Nb3As3IBr2 (Cm)

Nb3As3IBr2 was derived from NbAsI (Cm; itself made from IrTe2 by substitution) by replacing 66.7% of the I by Br in an ordered pattern.

Method
VASP relaxed the cell in PBE, with PBE PAW potentials (As, Br, Nb_sv, I), a 450 eV cutoff, Gaussian smearing of 0.1 eV. A copy was also relaxed with the machine-learned potential MACE-MPA-0.

Computing times, on virtual CPUs of a shared server
Method | k-points | One run
PBE (VASP) | 8×5×8 | 2.4 min on 8 CPUs
MACE-MPA-0 | n/a | under 1 s on 1 CPU
One run is the wall time to compute the 9-atom cell from scratch, at fixed geometry with those k-points, plus any analysis of its bands, orbitals and charges, which differs between methods.

A machine-learned potential finds that this structure, once disturbed, distorts and gains at least 6 meV per atom. The density of states is a broadened average over interpolated bands, and can be 20% or more from the value at the Fermi level itself. The formation energy's elemental references include the Br2 molecule and the I2 molecule.

Structure
The crystal is monoclinic (Cm). Its primitive cell in extended XYZ format, in Å:
9
Lattice="0 3.4583 0 0.1291 0 6.4148 9.6981 -1.7292 0.1932" pbc="T T T"
As 7.594 1.729 1.585
As 1.222 1.729 1.654
As 5.539 1.729 4.793
Nb 9.559 1.729 3.115
Nb 3.566 1.729 0.204
Nb 6.146 0 0.136
I 2.291 0 4.913
Br 4.371 0 2.046
Br 8.653 0 4.971

Properties
Property | PBE | MACE-MPA-0
Formation energy (eV/atom) | −0.343 | −0.373
Volume per atom (Å³) | 23.90 | 27.24
Bulk modulus (GPa) | n/a | 14
Density of states within 0.4 eV of E_F (states/eV per atom) | 0.56 | n/a

It has no band gap in PBE, and the states at the Fermi level are mainly Nb d.

Stability
At 0 K, MACE-MPA-0 finds it unstable, with imaginary vibration in a supercell of 72 atoms (down to 65i cm⁻¹).